Computed properties of NbW3S8 (R-3m)

This crystal was built from NbS2 (R-3m) by replacing 75% of the Nb by W in an ordered pattern.

We optimised the atoms and lattice with plane-wave r2SCAN+D3(BJ) in VASP, keeping the symmetry.

Computing times, on virtual CPUs of a shared Intel Xeon server
Method | k-points | One run
r2SCAN+D3(BJ) (VASP) | 6×6×6 | not given
SCAN+rVV10 (VASP) | 6×6×6 | not given
PBEsol+DMFT (w2dynamics) | 6×6×6 | 10 min on 8 CPUs
One run is the wall time to compute the 12-atom cell from scratch, at fixed geometry with those k-points, plus any analysis of its bands, orbitals and charges, which differs between methods. DMFT's k-points and times are for primitive cells, which can have fewer atoms, and one run covers its bands and all the iterations of its loop.

A machine-learned potential finds that this structure, once disturbed, distorts and gains at least 58 meV per atom. The formation energy's elemental references include the S8 molecule. The density of states is a broadened average over interpolated bands, and can be 20% or more from the value at the Fermi level itself.

data_NbW3S8
_symmetry_space_group_name_H-M 'R-3m'
_symmetry_Int_Tables_number 166
_cell_length_a 6.469
_cell_length_b 6.469
_cell_length_c 18.257
_cell_angle_alpha 90
_cell_angle_beta 90
_cell_angle_gamma 120
loop_
_atom_site_label
_atom_site_fract_x
_atom_site_fract_y
_atom_site_fract_z
S1 0.164 0.328 0.0813
S2 0 0 0.2508
W1 0 0.5 0.5
Nb1 0 0 0.5

Formation energy (eV/atom): r2SCAN+D3(BJ) gives −0.817
Volume per atom (Å³): r2SCAN+D3(BJ) gives 18.38
Density of states within 0.4 eV of E_F (states/eV per atom): r2SCAN+D3(BJ) gives 0.37

It has no band gap in r2SCAN+D3(BJ), and the states at the Fermi level are mainly W d and S p. The tight-binding model GFN1-xTB disagrees on the density of states within 0.4 eV of E_F, giving 0.50 states/eV per atom. Dynamical mean-field theory (PBEsol+DMFT in w2dynamics; U = 3 eV and J = 0.48 eV on Nb d; a static U of 3 eV on S p) describes the paramagnet at 600 K. Such results depend on U and J, and some true Mott insulators stay metals. The paramagnet is a Fermi liquid. It has a mass enhancement of 1.0 and no large unscreened d moment.